Trigonal Ni7PtSn8 from first principles

Ni7PtSn8 was modelled from PtSn (P63/mmc) by replacing 87.5% of the Pt by Ni in an ordered pattern.

Structure relaxed by r2SCAN in our DFT code. Also run on that structure: the hybrid HSE06 (our DFT code). Relaxed separately: PBEsol (our DFT code) and the machine-learned potential PET-OMat-S.

Computing times, on virtual CPUs of a shared AMD EPYC server
Method | k-points | One run
r2SCAN (our DFT code) | 6×4×4 | 1.7 min on 1 CPU
r2SCAN (VASP) | 6×4×4 | not given
PBEsol (our DFT code) | 6×4×4 | 54 s on 1 CPU
r2SCAN (our DFT code, second run) | 6×4×4 | 73 s on 1 CPU
HSE06 (our DFT code) | 6×4×4 | 2.9 min on 8 CPUs
PET-OMat-S | n/a | under 1 s on 1 CPU
One run is the wall time to compute the 16-atom cell from scratch, at fixed geometry with those k-points, plus any analysis of its bands, orbitals and charges, which differs between methods.

The properties listed below are for a state with no moment on Ni. HSE06 tends to make a metal's bands too wide and its moments too large, so a GGA is often nearer to measurement. The density of states is a broadened average over interpolated bands, and can be 20% or more from the value at the Fermi level itself.

The crystal is trigonal (P-3m1). Its primitive cell in extended XYZ format, in Å:
16
Lattice="0 0 -5.1096 3.9721 -6.8799 0 -7.9443 0 0" pbc="T T T"
Sn -4.03 -4.62 -3.872
Sn 0.058 -4.62 -3.872
Sn -5.958 -1.147 -3.803
Sn -1.986 -1.079 -3.872
Sn -1.986 -5.801 -1.238
Sn 1.986 -5.733 -1.307
Sn -4.03 -2.26 -1.238
Sn 0.058 -2.26 -1.238
Ni 0 0 0
Ni -3.972 0 0
Ni 1.986 -3.44 0
Ni -1.986 -3.44 0
Ni 0 0 -2.555
Ni -3.972 0 -2.555
Ni 1.986 -3.44 -2.555
Pt -1.986 -3.44 -2.555

At 0 K, PBEsol finds no imaginary vibration at the zone centre.

Formation energy (eV/atom): r2SCAN gives −0.263, PBEsol gives −0.344, PET-OMat-S gives −0.289
Volume per atom (Å³): r2SCAN gives 17.45, PBEsol gives 17.21, PET-OMat-S gives 17.92
Bulk modulus (GPa): PBEsol gives 131, PET-OMat-S gives 113
Density of states within 0.4 eV of E_F (states/eV per atom): r2SCAN gives 0.44, HSE06 gives 0.34, PBEsol gives 0.46

It has no band gap in r2SCAN, and the states at the Fermi level are mainly Ni d and Sn p. It has none in HSE06 either.